Relaxed structures: V3Co

A uniaxial stress strained V3Co along [110]. Positive strain is tensile. The atoms and the rest of the lattice relaxed, so that the only stress is the imposed one.

V3Co (Pm-3n), relaxed in HSE03:
{"group": "Pm-3n", "cell": {"a": 4.592}, "sites": [["Co", "2a", 0, 0, 0], ["V", "6c", 0, 0.5, 0.25]]}

V3Co (Pm-3n), +1% uniaxial strain along [110], relaxed in r2SCAN:
{"group": "Cccm", "cell": {"a": 6.499, "b": 6.593, "c": 4.608}, "sites": [["Co", "4e", 0.25, 0.25, 0], ["V", "4b", 0, 0.5, 0.25], ["V", "8l", 0.1247, 0.1252, 0.5]]}

V3Co (Pm-3n), +1% uniaxial strain along [110], relaxed in PBEsol:
{"group": "Cccm", "cell": {"a": 6.463, "b": 6.556, "c": 4.583}, "sites": [["Co", "4e", 0.25, 0.25, 0], ["V", "4b", 0, 0.5, 0.25], ["V", "8l", 0.1248, 0.1252, 0.5]]}

V3Co (Pm-3n), +1% uniaxial strain along [110], relaxed in HSE03:
{"group": "Cccm", "cell": {"a": 6.466, "b": 6.559, "c": 4.585}, "sites": [["Co", "4e", 0.25, 0.25, 0], ["V", "4b", 0, 0.5, 0.25], ["V", "8l", 0.1246, 0.1253, 0.5]]}

V3Co (Pm-3n), +1% uniaxial strain along [110], relaxed in HSE06:
{"group": "Cccm", "cell": {"a": 6.462, "b": 6.554, "c": 4.581}, "sites": [["Co", "4e", 0.25, 0.25, 0], ["V", "4b", 0, 0.5, 0.25], ["V", "8l", 0.1246, 0.1253, 0.5]]}

V3Co (Pm-3n), +2% uniaxial strain along [110], relaxed in r2SCAN:
{"group": "Cccm", "cell": {"a": 6.472, "b": 6.658, "c": 4.602}, "sites": [["Co", "4e", 0.25, 0.25, 0], ["V", "4b", 0, 0.5, 0.25], ["V", "8l", 0.1244, 0.1254, 0.5]]}

V3Co (Pm-3n), +2% uniaxial strain along [110], relaxed in PBEsol:
{"group": "Cccm", "cell": {"a": 6.436, "b": 6.621, "c": 4.576}, "sites": [["Co", "4e", 0.25, 0.25, 0], ["V", "4b", 0, 0.5, 0.25], ["V", "8l", 0.1246, 0.1252, 0.5]]}

V3Co (Pm-3n), +2% uniaxial strain along [110], relaxed in HSE03:
{"group": "Cccm", "cell": {"a": 6.438, "b": 6.624, "c": 4.579}, "sites": [["Co", "4e", 0.25, 0.25, 0], ["V", "4b", 0, 0.5, 0.25], ["V", "8l", 0.1243, 0.1256, 0.5]]}

V3Co (Pm-3n), +2% uniaxial strain along [110], relaxed in HSE06:
{"group": "Cccm", "cell": {"a": 6.435, "b": 6.619, "c": 4.575}, "sites": [["Co", "4e", 0.25, 0.25, 0], ["V", "4b", 0, 0.5, 0.25], ["V", "8l", 0.1243, 0.1255, 0.5]]}

V3Co (Pm-3n), +3% uniaxial strain along [110], relaxed in r2SCAN:
{"group": "Cccm", "cell": {"a": 6.446, "b": 6.723, "c": 4.595}, "sites": [["Co", "4e", 0.25, 0.25, 0], ["V", "4b", 0, 0.5, 0.25], ["V", "8l", 0.1241, 0.1256, 0.5]]}

V3Co (Pm-3n), +3% uniaxial strain along [110], relaxed in PBEsol:
{"group": "Cccm", "cell": {"a": 6.41, "b": 6.686, "c": 4.57}, "sites": [["Co", "4e", 0.25, 0.25, 0], ["V", "4b", 0, 0.5, 0.25], ["V", "8l", 0.1244, 0.1253, 0.5]]}

V3Co (Pm-3n), +3% uniaxial strain along [110], relaxed in HSE03:
{"group": "Cccm", "cell": {"a": 6.411, "b": 6.689, "c": 4.573}, "sites": [["Co", "4e", 0.25, 0.25, 0], ["V", "4b", 0, 0.5, 0.25], ["V", "8l", 0.1239, 0.1258, 0.5]]}

V3Co (Pm-3n), +3% uniaxial strain along [110], relaxed in HSE06:
{"group": "Cccm", "cell": {"a": 6.409, "b": 6.684, "c": 4.569}, "sites": [["Co", "4e", 0.25, 0.25, 0], ["V", "4b", 0, 0.5, 0.25], ["V", "8l", 0.1239, 0.1258, 0.5]]}

V3Co (Pm-3n), +3% uniaxial strain along [110], other dimensions held, relaxed in r2SCAN:
{"group": "Cccm", "cell": {"a": 6.527, "b": 6.723, "c": 4.615}, "sites": [["Co", "4e", 0.25, 0.25, 0], ["V", "4b", 0, 0.5, 0.25], ["V", "8l", 0.1243, 0.1254, 0.5]]}

V3Co (Pm-3n), +3% uniaxial strain along [110], other dimensions held, relaxed in PBEsol:
{"group": "Cccm", "cell": {"a": 6.491, "b": 6.686, "c": 4.59}, "sites": [["Co", "4e", 0.25, 0.25, 0], ["V", "4b", 0, 0.5, 0.25], ["V", "8l", 0.1245, 0.1253, 0.5]]}

V3Co (Pm-3n), +3% uniaxial strain along [110], other dimensions held, relaxed in HSE03:
{"group": "Cccm", "cell": {"a": 6.494, "b": 6.689, "c": 4.592}, "sites": [["Co", "4e", 0.25, 0.25, 0], ["V", "4b", 0, 0.5, 0.25], ["V", "8l", 0.1241, 0.1255, 0.5]]}

V3Co (Pm-3n), +3% uniaxial strain along [110], other dimensions held, relaxed in HSE06:
{"group": "Cccm", "cell": {"a": 6.489, "b": 6.684, "c": 4.589}, "sites": [["Co", "4e", 0.25, 0.25, 0], ["V", "4b", 0, 0.5, 0.25], ["V", "8l", 0.1241, 0.1255, 0.5]]}
